Tetragonal TiCuAu from first principles

TiCuAu was built from TiPtAu (I4mm) by replacing Pt by Cu.

PBEsol: plane-wave DFT (our DFT code), gave the structure
HSE06: hybrid DFT (our DFT code), at the PBEsol geometry
MACE-MPA-0: machine-learned potential, relaxed for itself
r2SCAN: meta-GGA DFT (GPAW), relaxed for itself

Computing times, on virtual CPUs of a shared AMD EPYC server
Method | k-points | One run
PBEsol (our DFT code) | 11×11×11 | 40 s on 1 CPU
r2SCAN (GPAW) | 11×11×11 | not given
HSE06 (our DFT code) | 9×9×9 | 60 s on 6 CPUs
MACE-MPA-0 | n/a | under 1 s on 1 CPU
One run is the wall time to compute the 3-atom cell from scratch, at fixed geometry with those k-points, plus any analysis of its bands, orbitals and charges, which differs between methods.

The Fermi velocity is from interpolated bands, which at times puts it 10 to 20% too low. HSE06 tends to make a metal's bands too wide and its moments too large, so a GGA is often nearer to measurement. The density of states is a broadened average over interpolated bands, and can be 20% or more from the value at the Fermi level itself. The spins were started parallel, and another order may lie lower.

Property | Method and value
Formation energy (eV/atom) | PBEsol gives −0.326, MACE-MPA-0 gives −0.289, r2SCAN gives −0.320
Spin moment per atom (μB) | PBEsol gives 0.10, HSE06 gives 0.20, r2SCAN gives 0.18
Volume per atom (Å³) | PBEsol gives 14.73, MACE-MPA-0 gives 15.30, r2SCAN gives 15.16
Bulk modulus (GPa) | MACE-MPA-0 gives 149
Density of states at E_F (states/eV per atom) | PBEsol gives 0.64, HSE06 gives 0.28, r2SCAN gives 0.39
Highest phonon at Γ (cm⁻¹) | PBEsol gives 260, MACE-MPA-0 gives 241
Mean Fermi velocity (10⁵ m/s) | PBEsol gives 1.9, r2SCAN gives 3.7

It has no band gap in PBEsol, and the states at the Fermi level are mainly Ti d. It has none in HSE06 either. The force field EAM has no result, as its cell changes shape by over a third as it relaxes.

At 0 K, PBEsol finds almost no stiffness against one strain.

data_TiCuAu
_symmetry_space_group_name_H-M 'I4mm'
_symmetry_Int_Tables_number 107
_cell_length_a 3.278
_cell_length_b 3.278
_cell_length_c 8.222
_cell_angle_alpha 90
_cell_angle_beta 90
_cell_angle_gamma 90
loop_
_atom_site_label
_atom_site_fract_x
_atom_site_fract_y
_atom_site_fract_z
Ti1 0 0 0.9941
Cu1 0 0 0.6559
Au1 0 0 0.3199